IrCo2Ni2 (P4/m)

This crystal was derived from IrNi4 (I4/m) by making a 1 + 1 superlattice of Ni and Co (001) planes.

Structure relaxed by PBEsol in the program VASP. Also run on that structure: r2SCAN (VASP) and MS-B86bl (VASP). Relaxed separately: the machine-learned potential SevenNet-l3i5.

Computing times, on virtual CPUs of a shared Intel Xeon server
Method | k-points | One run
PBEsol (VASP) | 9×6×6 | not given
r2SCAN (VASP) | 9×6×6 | not given
MS-B86bl (VASP) | 9×6×6 | not given
SevenNet-l3i5 | n/a | under 1 s on 1 CPU
PBEsol+DMFT (w2dynamics) | 10×6×6 | 13 min on 8 CPUs
One run is the wall time to compute the 10-atom cell from scratch, at fixed geometry with those k-points, plus any analysis of its bands, orbitals and charges, which differs between methods. DMFT's k-points and times are for primitive cells, which can have fewer atoms, and one run covers its bands and all the iterations of its loop.

MS-B86bl is a meta-GGA “made simple”, meant for molecules on metals. The density of states is a broadened average over interpolated bands, and can be 20% or more from the value at the Fermi level itself. Bulk IrCo2Ni2 (1 + 1 superlattice) was computed with parallel spins. At its relaxed geometry under PBEsol, one antiparallel start ends about 25 meV per magnetic atom higher, and no other order was tried.

The crystal is tetragonal (P4/m). Its primitive cell in POSCAR format:
IrCo2Ni2
1.0
0 0 -3.5936
0 -5.5812 0
-5.5812 0 0
Co Ni Ir
4 4 2
Direct
0 0.4017 0.197
0 0.5983 0.803
0 0.197 0.5983
0 0.803 0.4017
0.5 0.9012 0.6973
0.5 0.0988 0.3027
0.5 0.6973 0.0988
0.5 0.3027 0.9012
0 0 0
0.5 0.5 0.5

Property | Method and value
Formation energy (eV/atom) | PBEsol gives 0.031, SevenNet-l3i5 gives −0.003
Spin moment per atom (μB) | PBEsol gives 0.92, r2SCAN gives 1.21, MS-B86bl gives 1.09
Volume per atom (Å³) | PBEsol gives 11.19, SevenNet-l3i5 gives 11.53
Bulk modulus (GPa) | SevenNet-l3i5 gives 240
Density of states within 0.4 eV of E_F (states/eV per atom) | PBEsol gives 1.45, r2SCAN gives 0.89, MS-B86bl gives 1.04

It has no band gap in PBEsol, and the states at the Fermi level are mainly Co d and Ni d. In Quantum ESPRESSO, PBEsol gives a spin moment per atom of 1.03 μB. Dynamical mean-field theory (PBEsol+DMFT in w2dynamics; U = 7.3 eV and J = 0.88 eV on Co d; U = 8.5 eV and J = 0.93 eV on Ni d) describes the paramagnet at 600 K. Such results depend on U and J. The paramagnet is a Fermi liquid. It has a mass enhancement of 1.9 and unscreened d moments of up to 0.7 μB.

At 0 K, SevenNet-l3i5 finds no imaginary vibration in a supercell of 80 atoms. In PBEsol it is unstable against its elements.